Relaxed structures from a DFT study of interstitial P in SrTiO3 (Pm-3m)

They can include metastable forms and reference structures, such as a clean host or a free molecule. Learned potentials proposed many of the starting structures, and made any amorphous part.

A periodic cell (O78PSr26Ti26, charge +3), relaxed in r2SCAN:
131
Lattice="11.72 3.9067 0 0 11.72 -3.9067 3.9067 0 11.72" pbc="T T T"
O 1.38 11.793 -2.295
O 7.798 9.643 -1.951
O 11.716 9.936 -1.958
O 6.081 11.747 -1.97
O 11.716 13.376 -1.977
O 2.146 7.839 -1.878
O 5.697 7.846 -1.912
Ti 1.928 9.671 -1.91
Ti 9.75 9.733 -1.948
Ti 5.838 9.814 -1.942
O 3.846 10.058 -1.95
O 9.563 11.737 -1.894
Ti 9.822 13.565 -1.906
O 7.875 13.968 -1.949
O 5.88 1.973 0.008
O 2.041 2.076 -0.008
Sr 3.949 3.944 -0.039
Sr 7.8 3.903 -0.047
O 1.92 5.796 0.009
O 5.906 5.847 0.001
O 9.645 5.969 -0.017
Sr 3.927 7.809 0.031
Sr 11.713 7.829 -0.045
Sr 7.747 7.863 -0.049
O 9.778 9.715 0.004
O 5.832 9.789 -0.001
O 1.897 9.891 0.001
Sr 7.787 11.695 0.036
Sr 11.716 11.719 0.047
O 9.818 13.796 0
Sr 3.916 11.707 0.089
O 10.34 3.978 1.618
O 11.717 5.968 1.839
Ti 2.165 2.092 1.946
O 3.906 5.975 1.928
Ti 9.565 5.995 1.949
O 1.889 7.785 1.884
O 6.005 7.782 1.947
O 7.811 9.847 1.933
O 9.809 11.696 1.882
O 7.808 13.558 1.949
O 3.927 1.691 1.97
Ti 5.969 1.978 1.982
O 2.135 3.902 2.019
O 5.648 3.884 1.951
O 7.804 5.575 1.989
Ti 5.789 5.84 1.973
Ti 1.93 5.896 1.966
O 9.596 7.803 2.019
O 3.914 9.623 1.956
O 11.716 9.623 1.972
Ti 2.011 9.712 2.045
Ti 5.886 9.746 1.977
Ti 9.755 9.808 1.963
O 5.761 11.708 1.967
O 2.065 11.695 2.107
Ti 9.715 13.628 2.058
O 11.712 13.558 2.138
P 11.722 4.428 2.321
O 1.922 1.837 3.865
O 5.892 1.956 3.907
O 9.802 5.737 3.868
O 5.842 5.837 3.905
O 1.962 5.884 3.9
Sr 3.924 7.798 3.948
O 5.879 9.755 3.896
O 9.758 9.81 3.9
Sr 3.919 11.707 3.895
Sr 7.776 11.699 3.948
Sr 11.704 11.706 3.942
O 9.695 13.57 3.938
O 13.716 13.585 3.924
Sr 3.955 3.934 3.976
Sr 7.821 3.89 4.016
Sr 7.765 7.841 3.966
Sr 11.717 7.787 3.952
Sr 11.719 3.799 4.785
O 3.913 2.026 5.828
O 7.812 5.919 5.827
O 5.816 7.799 5.825
O 9.797 7.807 5.789
O 13.64 7.807 5.807
O 7.811 9.707 5.85
O 3.908 9.768 5.803
O 11.713 13.613 5.825
Ti 5.856 1.931 5.891
O 5.938 3.903 5.889
O 3.91 5.798 5.877
Ti 5.857 5.84 5.885
Ti 9.723 5.901 5.917
Ti 13.706 5.892 5.917
Ti 5.878 9.713 5.878
Ti 9.764 9.774 5.865
O 11.713 9.782 5.862
Ti 13.667 9.758 5.866
O 5.923 11.726 5.861
O 9.706 11.71 5.913
O 13.706 11.694 5.866
Ti 13.64 13.611 5.886
Ti 9.744 13.669 5.899
O 9.666 3.886 6.035
O 11.721 5.875 5.99
Sr 3.895 11.626 7.364
O 5.854 1.948 7.815
Sr 3.915 3.908 7.824
O 5.882 5.919 7.823
O 9.687 5.943 7.824
O 13.739 5.921 7.816
Sr 3.909 7.776 7.782
Sr 7.804 7.823 7.83
Sr 11.699 7.828 7.811
O 5.857 9.717 7.8
O 9.737 9.732 7.819
O 13.663 9.783 7.814
Sr 7.825 11.706 7.773
Sr 11.716 11.691 7.804
O 13.665 13.63 7.799
Sr 7.804 3.913 7.854
Sr 11.716 3.912 7.976
O 5.751 3.933 9.708
O 9.843 3.912 9.735
O 13.597 3.916 9.741
O 11.705 5.973 9.687
O 13.785 7.841 9.737
O 3.904 1.91 9.799
Ti 5.867 1.961 9.785
O 7.811 2.038 9.767
Ti 5.846 5.832 9.787
O 7.804 5.757 9.812
Ti 9.735 5.897 9.784
Ti 13.648 5.892 9.778

A periodic cell (O78PSr26Ti26, charge +5), relaxed in r2SCAN:
131
Lattice="11.72 3.9067 0 0 11.72 -3.9067 3.9067 0 11.72" pbc="T T T"
O 2.341 11.853 -2.4
Ti 1.961 9.623 -1.976
O 3.91 9.671 -1.955
Ti 9.76 9.738 -1.959
O 7.811 13.565 -1.954
O 11.728 13.812 -1.979
Ti 5.88 9.747 -1.912
O 7.825 9.865 -1.901
O 5.76 11.745 -1.872
O 9.888 11.698 -1.937
Ti 9.753 13.599 -1.928
O 1.854 7.807 -1.694
Sr 7.705 3.873 -0.053
O 5.757 1.941 0.041
Sr 4.059 4.072 -0.009
O 1.936 5.636 0.018
O 9.639 5.779 -0.004
O 5.943 5.931 0.039
Sr 3.968 7.833 0.014
Sr 7.791 7.824 -0.003
Sr 11.675 7.871 -0.017
O 5.856 9.688 0.034
O 9.798 9.763 0.023
O 1.971 10.033 -0.05
Sr 3.98 11.662 0.034
Sr 7.824 11.679 0.009
Sr 11.654 11.698 0.04
O 9.707 13.627 0.009
O 2.486 2.228 0.125
P 1.689 0.961 0.388
O 12.17 5.43 1.136
O 2.045 7.83 1.748
O 5.961 11.714 1.839
O 6.01 3.936 1.912
O 3.917 5.768 1.944
O 10.022 7.743 1.913
Ti 9.763 9.731 1.945
Ti 1.927 9.811 1.889
O 11.719 13.586 1.893
Ti 5.949 1.969 1.963
O 9.682 3.909 1.98
Ti 9.597 5.849 1.951
Ti 5.803 5.868 2
Ti 1.919 5.968 1.95
O 7.831 9.62 1.976
O 3.902 9.844 1.978
Ti 5.85 9.76 2.009
O 11.728 9.902 1.986
O 9.675 11.697 1.989
Ti 9.736 13.643 1.965
O 7.828 6.024 2.084
O 5.766 7.831 2.116
O 1.763 3.953 2.225
Ti 2.202 2.252 2.347
O 3.975 2.185 2.385
Sr 7.854 11.67 3.842
Sr 11.62 3.8 3.943
Sr 7.836 3.897 3.929
O 5.846 5.765 3.95
O 9.989 5.861 3.862
O 2.007 6.012 3.903
Sr 3.879 7.822 3.924
Sr 7.802 7.821 3.946
O 9.748 9.709 3.916
Sr 3.804 11.657 3.88
Sr 11.664 11.707 3.893
O 13.624 13.518 3.877
O 9.825 13.703 3.912
O 1.652 1.73 3.951
O 6.031 2.062 3.963
Sr 11.651 7.874 4.011
O 5.854 10.016 3.989
Sr 4.029 4.061 4.074
O 3.897 1.886 5.727
O 5.912 7.826 5.706
O 13.749 7.804 5.737
Ti 5.87 1.904 5.801
O 9.829 3.902 5.83
O 7.835 5.808 5.795
Ti 9.814 5.846 5.849
Ti 9.771 9.743 5.838
O 11.731 9.688 5.833
Ti 13.668 9.751 5.835
O 9.873 11.706 5.844
Ti 13.554 13.579 5.763
Ti 9.712 13.66 5.816
Ti 5.895 5.803 5.914
O 3.927 5.918 5.93
O 9.679 7.813 5.871
Ti 5.828 9.606 5.915
O 3.895 9.762 5.875
O 7.775 9.913 5.902
O 13.614 11.698 5.914
O 11.675 13.708 5.869
O 7.813 2.025 5.994
O 13.597 3.905 6.025
Ti 13.678 5.859 5.955
O 11.721 5.954 6.028
O 5.808 3.905 6.063
O 5.584 11.94 6.868
Sr 8.201 11.591 7.744
Sr 14.981 15.35 7.686
O 5.724 1.67 7.844
Sr 11.684 3.897 7.818
Sr 3.86 3.951 7.81
Sr 7.896 3.952 7.76
O 9.687 5.827 7.823
O 13.802 5.969 7.828
O 5.936 6.058 7.843
Sr 3.844 7.755 7.811
Sr 7.893 7.794 7.817
Sr 11.707 7.836 7.834
O 13.644 9.707 7.824
O 9.835 9.765 7.828
Sr 11.755 11.681 7.801
O 13.526 13.568 7.823
O 5.855 9.471 7.853
O 7.769 1.733 9.636
Ti 5.864 2.094 9.577
O 5.988 3.898 9.555
O 13.635 3.89 9.631
O 3.931 5.754 9.743
O 11.715 5.804 9.68
Ti 9.783 5.888 9.745
O 9.856 7.819 9.741
O 9.669 3.896 9.813
Ti 5.873 5.884 9.793
Ti 13.648 5.871 9.78
O 13.589 7.807 9.834
O 3.948 2.054 9.899
O 7.815 5.961 9.854

A periodic cell (O78PSr26Ti26, atomic moments summing to 0.6 μB), relaxed in r2SCAN:
131
Lattice="11.72 3.9067 0 0 11.72 -3.9067 3.9067 0 11.72" pbc="T T T"
Ti 9.757 9.835 -1.954
O 7.829 9.874 -1.97
O 2.414 11.631 -1.959
O 9.946 11.722 -1.987
O 11.719 14.01 -1.975
O 1.774 7.811 -1.94
O 3.929 9.488 -1.928
Ti 5.816 9.77 -1.947
Ti 1.965 9.859 -1.946
O 5.71 11.675 -1.942
O 7.799 13.412 -1.91
Ti 9.768 13.769 -1.938
Sr 11.709 7.876 -0.116
O 1.914 1.97 0.015
Sr 3.923 3.935 -0.028
Sr 7.783 3.91 -0.029
O 1.967 5.846 0.001
O 9.792 5.827 0.011
O 5.801 5.861 -0.006
Sr 3.888 7.803 0.012
Sr 7.78 7.845 -0.029
O 1.9 9.765 0.024
O 5.878 9.753 0.002
O 9.766 9.811 0.001
Sr 3.93 11.706 0.045
Sr 7.82 11.704 0.019
Sr 11.714 11.711 0.018
O 9.824 13.638 0.026
O 3.991 2.019 1.882
O 5.934 3.894 1.945
O 7.734 5.92 1.904
O 1.952 7.797 1.933
O 9.513 7.876 1.922
O 11.717 9.689 1.944
O 3.901 9.766 1.939
O 7.806 13.662 1.919
Ti 5.922 1.933 1.961
Ti 2.146 2.029 1.954
O 9.309 3.822 1.978
O 2.192 3.965 1.979
P 11.729 4.983 1.984
Ti 1.945 5.826 1.964
Ti 5.816 5.85 1.952
O 3.925 5.932 1.987
Ti 9.588 5.931 1.953
O 11.706 6.582 1.978
O 5.87 7.838 1.964
Ti 1.994 9.697 1.993
Ti 5.886 9.746 1.954
Ti 9.755 9.735 1.961
O 7.787 9.881 1.974
O 5.815 11.735 1.961
O 9.774 11.713 1.999
Ti 9.733 13.612 2.004
O 11.714 13.619 2.076
O 2.02 1.945 3.895
O 5.829 1.958 3.911
Sr 3.943 3.917 3.936
O 5.875 5.837 3.911
O 9.711 5.887 3.892
Sr 3.919 7.795 3.916
Sr 7.79 7.816 3.921
O 9.788 9.741 3.914
O 5.856 9.76 3.901
O 13.643 9.796 3.918
Sr 3.904 11.706 3.866
Sr 7.793 11.705 3.926
Sr 11.708 11.7 3.916
O 13.72 13.594 3.911
O 9.677 13.666 3.929
Sr 7.783 3.893 3.958
Sr 11.719 7.881 4.041
Sr 11.723 3.702 4.338
O 3.906 5.897 5.848
O 11.719 5.862 5.825
O 5.919 7.798 5.835
O 13.689 7.814 5.829
O 3.911 9.66 5.832
Ti 5.883 9.728 5.84
O 7.819 9.783 5.837
O 5.834 11.705 5.826
Ti 13.632 13.637 5.843
O 11.713 13.707 5.79
Ti 5.852 1.93 5.876
O 3.901 1.952 5.909
O 5.834 3.907 5.874
O 9.767 3.894 5.89
O 13.666 3.899 5.932
Ti 5.864 5.842 5.869
O 7.816 5.82 5.881
Ti 9.754 5.857 5.87
Ti 13.678 5.857 5.873
O 9.747 7.804 5.878
O 11.717 9.73 5.896
Ti 9.771 9.769 5.876
Ti 13.681 9.763 5.876
O 9.803 11.709 5.853
O 13.609 11.703 5.897
Ti 9.743 13.675 5.875
Sr 3.897 11.555 7.404
O 5.916 1.955 7.816
Sr 3.903 3.912 7.822
Sr 7.805 3.914 7.824
O 5.848 5.876 7.808
O 9.788 5.851 7.815
O 13.627 5.913 7.812
Sr 3.908 7.819 7.809
Sr 7.804 7.816 7.811
Sr 11.721 7.827 7.836
O 5.858 9.743 7.8
O 13.691 9.728 7.812
O 9.742 9.764 7.816
Sr 7.84 11.714 7.782
Sr 11.726 11.714 7.823
O 9.848 13.65 7.808
O 13.657 13.692 7.795
Sr 11.709 3.907 7.872
O 3.907 1.981 9.722
O 13.718 3.881 9.682
O 7.808 5.962 9.736
O 7.811 1.892 9.844
Ti 5.861 1.981 9.771
O 5.928 3.899 9.756
O 9.695 3.898 9.769
O 3.909 5.739 9.759
O 11.723 5.752 9.805
Ti 5.837 5.922 9.765
Ti 9.756 5.885 9.766
Ti 13.65 5.888 9.767
O 9.926 7.788 9.753
O 13.596 7.8 9.807

A periodic cell (O78PSr26Ti26, charge +2, atomic moments summing to 0.6 μB), relaxed in r2SCAN:
131
Lattice="11.72 3.9067 0 0 11.72 -3.9067 3.9067 0 11.72" pbc="T T T"
O 3.889 9.805 -2.092
O 1.926 7.85 -2.007
O 5.858 7.816 -1.947
Ti 5.922 9.739 -1.941
Ti 9.788 9.762 -1.945
O 9.766 11.719 -1.94
O 7.83 13.681 -1.942
Ti 9.79 13.661 -1.881
O 11.714 13.69 -1.851
O 7.821 9.742 -1.805
Ti 1.988 9.786 -1.787
O 5.953 11.723 -1.848
O 1.911 11.721 -1.748
O 5.946 2.037 0.014
O 1.949 2.132 -0.004
Sr 3.937 3.908 0.028
Sr 7.763 3.921 0.019
O 1.862 5.86 -0.014
O 5.928 5.859 0.011
O 9.646 5.892 0.012
Sr 3.921 7.774 0.035
Sr 7.833 7.789 0.003
Sr 11.701 7.82 0.025
O 2.072 9.676 0.025
O 5.718 9.716 0
O 9.877 9.773 0.012
Sr 3.933 11.748 -0.002
Sr 7.834 11.726 0.009
Sr 11.716 11.71 0.044
O 9.707 13.656 0.027
Sr 11.207 4.005 0.088
O 7.806 9.734 1.826
Ti 1.969 1.949 1.937
O 3.899 5.843 1.876
O 11.695 5.853 1.914
Ti 5.855 9.76 1.881
Ti 9.753 9.788 1.948
O 5.9 11.713 1.902
O 11.721 13.641 1.878
O 3.922 1.928 1.962
Ti 5.929 2.012 2.025
O 1.942 3.912 1.986
O 5.872 3.918 1.974
O 9.7 3.916 2.01
Ti 1.939 5.841 1.954
Ti 5.853 5.874 1.984
Ti 9.744 5.909 2.007
O 1.972 7.805 1.98
O 5.822 7.814 1.99
O 9.768 7.825 1.972
Ti 1.959 9.762 2.022
O 9.73 11.723 1.984
Ti 9.783 13.69 1.974
O 7.792 5.9 2.051
O 3.91 9.802 2.072
O 11.712 9.783 2.051
O 1.924 2.026 3.917
O 5.892 2.018 3.939
Sr 3.896 3.891 3.909
Sr 7.839 3.912 3.929
Sr 11.702 3.95 3.933
O 2.04 5.849 3.917
O 5.764 5.818 3.928
O 9.806 5.892 3.925
Sr 3.854 7.735 3.864
Sr 7.859 7.77 3.878
Sr 11.741 7.803 3.895
O 5.997 9.806 3.863
O 9.651 9.764 3.915
Sr 3.877 11.734 3.914
Sr 7.857 11.744 3.934
Sr 11.725 11.71 3.915
O 9.809 13.694 3.911
O 13.578 13.694 3.898
Ti 5.875 9.562 5.647
O 3.902 9.619 5.683
O 11.715 9.668 5.748
O 3.909 1.9 5.844
O 13.631 3.904 5.815
O 7.803 5.783 5.795
Ti 13.687 5.861 5.836
O 5.947 7.772 5.814
Ti 9.802 9.747 5.824
O 9.891 11.73 5.842
Ti 9.828 13.717 5.843
Ti 5.874 1.912 5.895
O 7.81 2.002 5.927
O 9.812 3.915 5.864
Ti 5.866 5.771 5.876
Ti 9.77 5.868 5.892
O 11.713 5.918 5.907
O 9.68 7.824 5.879
O 13.734 7.819 5.904
Ti 13.687 9.75 5.857
O 5.66 11.643 5.944
O 13.573 11.716 5.852
Ti 13.694 13.654 5.861
O 11.732 13.76 5.87
O 5.794 3.888 5.954
O 3.901 5.929 5.953
O 7.778 9.848 5.978
P 5.967 11.406 7.519
O 5.631 9.829 7.735
Sr 3.881 3.915 7.808
Sr 7.848 3.934 7.809
Sr 11.738 3.933 7.818
O 13.705 5.84 7.811
O 5.935 5.916 7.808
O 9.688 5.876 7.817
Sr 3.882 7.809 7.826
Sr 7.849 7.836 7.824
Sr 11.736 7.815 7.802
O 9.929 9.765 7.833
O 13.573 9.791 7.825
Sr 11.839 11.745 7.827
O 13.712 13.656 7.813
O 5.825 1.841 7.852
Sr 8.502 11.786 7.881
O 5.915 3.933 9.665
O 9.702 3.92 9.749
O 3.907 5.837 9.679
O 11.703 5.838 9.696
Ti 13.67 5.889 9.731
O 7.807 1.866 9.78
O 3.898 2.02 9.814
Ti 5.875 2.111 9.763
O 13.714 3.907 9.76
Ti 5.874 5.937 9.754
O 7.801 5.906 9.849
Ti 9.772 5.87 9.788
O 13.644 7.818 9.751

A periodic cell (O78PSr26Ti26, charge +4, atomic moments summing to 0.7 μB), relaxed in r2SCAN:
131
Lattice="11.72 3.9067 0 0 11.72 -3.9067 3.9067 0 11.72" pbc="T T T"
O 1.325 11.85 -2.156
O 7.795 9.64 -1.953
Ti 9.736 9.717 -1.962
O 11.714 9.921 -1.972
O 3.841 10.064 -1.953
O 6.098 11.75 -1.968
O 11.715 13.38 -1.95
O 7.885 13.991 -1.962
O 2.146 7.833 -1.9
O 5.698 7.846 -1.933
Ti 1.927 9.639 -1.919
Ti 5.83 9.825 -1.949
O 9.554 11.735 -1.945
Ti 9.821 13.538 -1.923
Sr 7.772 3.902 -0.072
Sr 3.962 3.962 -0.072
Sr 7.729 7.875 -0.074
Sr 11.707 7.877 -0.095
O 2.077 2.027 0.026
O 5.861 1.966 0.01
O 1.916 5.809 0.006
O 5.906 5.861 -0.003
O 9.625 5.868 0.013
Sr 3.923 7.819 0.021
O 5.824 9.783 -0.002
O 9.781 9.753 -0.002
O 1.901 9.872 0.003
Sr 7.791 11.698 0.034
Sr 11.706 11.694 0.042
O 9.796 13.752 0.002
Sr 3.912 11.686 0.091
O 10.433 4.035 1.803
O 11.724 6.15 1.778
Ti 2.25 2.147 1.928
O 5.629 3.891 1.948
O 3.904 6.032 1.922
Ti 9.491 6.03 1.93
O 1.851 7.788 1.885
O 6.027 7.791 1.949
O 7.802 9.9 1.932
O 9.842 11.697 1.918
O 3.967 1.674 2.023
Ti 5.99 1.987 1.977
O 2.243 3.936 2.029
O 7.772 5.556 2.024
Ti 5.767 5.846 1.967
Ti 1.922 5.909 1.961
O 9.492 7.823 1.978
O 3.906 9.621 1.972
O 11.715 9.574 1.974
Ti 1.999 9.712 2.041
Ti 5.883 9.738 1.973
Ti 9.742 9.815 1.956
O 5.739 11.709 1.97
O 7.801 13.553 1.988
O 2.026 11.687 2.078
Ti 9.703 13.625 2.052
O 11.71 13.597 2.132
P 11.751 4.699 2.266
O 1.821 1.811 3.816
O 9.877 5.75 3.83
O 5.932 1.961 3.913
O 1.963 5.912 3.907
O 5.811 5.853 3.911
O 5.883 9.754 3.907
O 9.747 9.781 3.897
Sr 3.903 11.695 3.893
Sr 7.771 11.702 3.943
Sr 11.694 11.712 3.937
O 9.714 13.602 3.938
O 13.702 13.57 3.933
Sr 7.811 3.878 4.018
Sr 3.973 3.954 3.996
Sr 3.92 7.802 3.957
Sr 11.708 7.822 3.962
Sr 7.747 7.852 3.974
Sr 11.706 3.713 4.627
O 3.888 2.013 5.773
O 7.822 5.905 5.789
O 9.809 7.793 5.801
O 13.611 7.793 5.779
O 3.905 9.76 5.808
O 11.711 13.61 5.85
Ti 5.837 1.92 5.875
O 5.926 3.899 5.892
O 3.904 5.795 5.895
Ti 5.862 5.836 5.876
Ti 9.743 5.879 5.897
Ti 13.672 5.869 5.899
O 5.82 7.804 5.867
Ti 5.869 9.719 5.875
O 7.806 9.703 5.866
Ti 13.665 9.748 5.86
Ti 9.76 9.769 5.86
O 11.708 9.792 5.853
O 5.909 11.725 5.861
O 9.703 11.708 5.89
O 13.7 11.697 5.923
Ti 13.629 13.609 5.879
Ti 9.734 13.67 5.89
O 9.681 3.876 5.977
O 11.717 5.801 5.963
Sr 3.875 11.583 7.388
O 5.805 1.948 7.82
Sr 3.906 3.896 7.812
Sr 7.801 3.903 7.841
O 5.895 5.899 7.821
O 9.689 5.914 7.806
O 13.744 5.928 7.807
Sr 3.904 7.764 7.78
Sr 7.814 7.816 7.814
Sr 11.688 7.825 7.804
O 9.742 9.746 7.814
O 13.652 9.729 7.815
O 5.833 9.783 7.827
Sr 7.844 11.705 7.761
Sr 11.707 11.681 7.784
O 13.688 13.725 7.826
Sr 11.699 3.897 7.939
O 7.801 2.03 9.748
O 5.75 3.922 9.732
O 9.834 3.912 9.745
O 13.604 3.912 9.71
O 11.706 5.967 9.684
O 3.9 1.904 9.841
Ti 5.856 1.943 9.768
Ti 5.849 5.816 9.772
O 7.803 5.76 9.8
Ti 9.734 5.901 9.769
Ti 13.646 5.865 9.765
O 13.774 7.822 9.78

A periodic cell (O78PSr26Ti26, charge -1), relaxed in r2SCAN:
131
Lattice="11.72 3.9067 0 0 11.72 -3.9067 3.9067 0 11.72" pbc="T T T"
O 2.02 11.791 -2.402
Ti 1.97 9.832 -2.271
O 1.963 7.758 -2.096
O 3.896 9.764 -2.139
O 9.822 11.716 -2.054
Ti 9.74 9.762 -1.952
O 7.836 13.618 -1.991
O 11.739 13.758 -2.012
Ti 5.835 9.782 -1.918
O 7.818 9.8 -1.899
O 5.834 11.727 -1.886
Ti 9.805 13.682 -1.947
Sr 3.938 7.64 -0.072
Sr 4.015 11.96 -0.083
O 1.953 2.198 -0.035
Sr 3.92 3.919 -0.01
Sr 7.832 3.922 -0.01
O 1.923 5.83 -0.016
O 9.72 5.761 0.003
O 5.901 5.941 -0.017
Sr 7.774 7.844 0.005
Sr 11.709 7.844 -0.007
O 5.835 9.675 0.002
P 1.799 9.895 -0.042
O 9.812 9.857 -0.004
Sr 11.654 11.608 0.008
Sr 7.796 11.717 0.017
O 9.816 13.574 0
O 3.279 9.826 0.623
O 5.958 3.91 1.831
O 7.824 9.73 1.849
O 5.793 11.701 1.845
Ti 1.949 1.953 1.9
Ti 5.899 1.995 1.919
O 3.913 5.766 1.898
O 11.707 5.809 1.912
Ti 9.743 5.888 1.92
O 9.816 7.818 1.852
O 3.903 2.045 1.964
Ti 1.926 5.87 1.959
Ti 5.849 5.874 1.957
O 7.806 5.944 1.981
O 2.053 7.796 2.007
O 5.775 7.816 2.022
Ti 5.752 9.786 2.024
Ti 9.696 9.774 1.961
O 11.728 9.811 1.982
O 9.745 11.714 2.042
O 7.796 13.633 1.954
Ti 9.859 13.677 1.957
O 1.885 3.909 2.064
O 9.689 3.918 2.063
O 11.671 13.665 2.124
Ti 2.119 9.763 2.224
O 4.035 9.769 2.806
O 1.916 1.753 3.884
O 5.89 2.043 3.882
Sr 3.888 3.916 3.898
Sr 7.8 3.907 3.906
Sr 11.546 4.082 3.892
O 5.816 5.724 3.873
O 1.993 5.909 3.926
O 9.792 5.977 3.902
Sr 7.82 7.816 3.891
Sr 11.706 7.833 3.893
O 9.71 9.671 3.909
O 6.265 9.874 3.91
Sr 11.702 11.682 3.913
Sr 7.862 11.79 3.9
O 9.726 13.775 3.944
Sr 3.891 7.674 3.98
Sr 3.943 11.88 3.98
O 13.438 13.51 4.062
O 5.866 7.789 5.661
O 13.639 7.782 5.739
O 3.919 9.772 5.719
Ti 5.866 9.798 5.748
O 3.898 1.995 5.811
O 9.718 3.907 5.759
Ti 13.685 5.835 5.847
O 7.818 5.876 5.806
O 11.732 9.765 5.798
O 9.775 11.724 5.771
Ti 5.91 1.983 5.863
O 5.893 3.896 5.901
O 3.907 5.817 5.897
O 11.718 5.812 5.879
Ti 5.864 5.872 5.852
Ti 9.757 5.87 5.858
Ti 13.645 9.739 5.867
Ti 9.747 9.768 5.889
O 5.852 11.735 5.941
Ti 9.806 13.691 5.853
Ti 13.701 13.675 5.897
O 9.791 7.808 5.954
O 7.85 9.761 6.018
O 13.695 11.693 6.026
O 11.7 13.685 6.001
O 13.736 3.907 6.164
O 5.742 9.552 7.628
O 5.897 5.892 7.748
Sr 7.898 11.763 7.743
O 5.842 1.886 7.797
Sr 3.923 3.921 7.79
Sr 7.819 3.911 7.802
Sr 11.73 3.904 7.827
O 9.738 5.768 7.802
O 13.701 6.022 7.827
Sr 3.892 7.772 7.795
Sr 7.818 7.793 7.779
Sr 11.703 7.817 7.808
O 13.63 9.611 7.824
O 9.895 9.853 7.818
Sr 11.727 11.717 7.826
O 9.715 13.592 7.823
O 13.742 13.788 7.829
O 5.874 3.92 9.606
O 13.681 3.914 9.681
O 3.907 5.821 9.72
O 11.717 5.85 9.718
Ti 5.847 5.902 9.726
Ti 13.664 5.895 9.745
O 9.765 7.812 9.678
O 3.896 1.99 9.8
Ti 5.888 2.021 9.777
O 7.805 1.955 9.773
O 7.826 5.829 9.77
Ti 9.775 5.854 9.754
O 9.777 3.909 9.856
O 13.632 7.817 9.911
Sr 15.595 3.963 11.658

A periodic cell (O78PSr26Ti26, charge +3), relaxed in r2SCAN:
131
Lattice="11.72 3.9067 0 0 11.72 -3.9067 3.9067 0 11.72" pbc="T T T"
O 1.927 7.85 -2.203
O 3.852 9.761 -2.239
O 7.815 13.62 -2.095
Ti 9.77 9.724 -1.958
Ti 5.864 9.763 -2.017
O 5.82 11.706 -2.046
O 9.781 11.72 -1.995
O 5.847 7.808 -1.913
Ti 9.739 13.62 -1.903
Ti 1.974 9.785 -1.821
O 7.803 9.782 -1.841
O 1.95 11.719 -1.841
O 11.73 13.684 -1.814
O 1.921 1.772 -0.038
O 5.772 1.998 -0.02
Sr 3.928 3.937 0.004
Sr 7.805 3.909 0.04
O 5.904 5.754 -0.015
O 9.768 5.829 0.012
O 1.88 5.996 -0.046
Sr 3.935 7.763 -0.009
Sr 7.821 7.788 -0.046
Sr 11.696 7.834 0.013
O 2.145 9.64 -0.032
O 5.673 9.841 -0.045
O 9.9 9.774 -0.027
Sr 7.808 11.703 -0.033
Sr 11.694 11.717 0.006
Sr 3.91 11.765 -0.024
O 9.648 13.615 -0.007
Sr 11.548 4.073 0.739
O 7.813 9.792 1.722
O 1.992 3.919 1.793
O 5.849 7.8 1.782
Ti 5.859 9.726 1.838
O 1.973 11.713 1.839
O 11.736 13.669 1.792
Ti 5.872 1.941 1.944
Ti 1.93 5.879 1.932
O 3.913 5.86 1.873
O 9.708 7.825 1.937
Ti 9.741 9.795 1.93
Ti 1.988 2.017 1.972
O 3.906 1.965 1.97
O 5.887 3.895 2.022
Ti 5.832 5.853 1.959
O 7.799 5.892 1.974
Ti 9.697 5.924 2.016
O 11.709 6.002 2.046
O 1.953 7.814 1.993
O 11.721 9.733 2.024
Ti 1.953 9.761 2.018
O 5.859 11.698 2.049
O 9.791 11.708 1.953
O 7.829 13.659 2.019
Ti 9.78 13.68 1.96
O 9.639 3.906 2.079
O 3.926 9.754 2.111
Sr 3.808 11.833 3.654
Sr 7.937 7.675 3.818
Sr 3.883 7.754 3.838
O 6.205 9.476 3.812
Sr 7.86 11.738 3.828
O 5.938 1.848 3.883
O 1.961 2.06 3.883
Sr 3.921 3.905 3.89
Sr 7.824 3.871 3.91
O 2.051 5.811 3.874
O 9.769 5.875 3.918
O 5.818 5.967 3.897
Sr 11.744 7.826 3.894
O 9.634 9.755 3.893
Sr 11.717 11.718 3.878
O 9.87 13.635 3.898
O 13.524 13.707 3.88
Sr 11.706 3.946 4.031
O 4.046 9.828 5.45
O 5.801 11.579 5.479
Ti 6.21 9.426 5.604
O 5.873 3.88 5.708
O 11.757 9.824 5.707
O 3.92 1.961 5.788
O 7.828 5.832 5.813
O 11.731 5.838 5.848
Ti 13.665 5.905 5.845
O 9.823 7.805 5.833
Ti 9.887 9.76 5.835
Ti 13.727 9.778 5.846
O 13.776 11.761 5.812
Ti 5.881 1.915 5.859
O 9.786 3.89 5.851
Ti 5.888 5.737 5.864
O 3.928 5.844 5.911
Ti 9.776 5.871 5.883
O 13.663 7.834 5.869
O 9.765 11.699 5.873
Ti 9.699 13.655 5.871
Ti 13.548 13.682 5.891
O 5.906 7.729 6.037
O 11.725 13.628 5.982
O 7.901 9.714 6.071
P 4.585 11.027 6.358
O 5.459 10.135 7.432
O 5.828 2.08 7.791
Sr 3.88 3.909 7.797
Sr 7.843 3.895 7.81
Sr 11.697 3.939 7.817
O 5.928 5.67 7.798
O 9.753 5.868 7.804
O 13.691 5.853 7.768
Sr 3.869 7.792 7.824
Sr 11.761 7.778 7.83
O 9.963 9.71 7.792
O 13.583 9.792 7.782
Sr 11.715 11.686 7.826
Sr 7.818 11.751 7.823
O 13.86 13.731 7.774
Sr 7.916 7.72 7.855
O 3.914 5.838 9.645
O 7.782 1.868 9.69
O 3.901 2.039 9.696
O 9.745 3.875 9.702
O 13.596 3.905 9.67
Ti 5.857 5.925 9.738
O 11.717 5.863 9.739
O 13.64 7.814 9.744
Ti 5.822 2.087 9.763
Ti 9.792 5.839 9.791
Ti 13.705 5.804 9.789
O 7.81 5.875 9.796
O 5.901 3.902 9.898
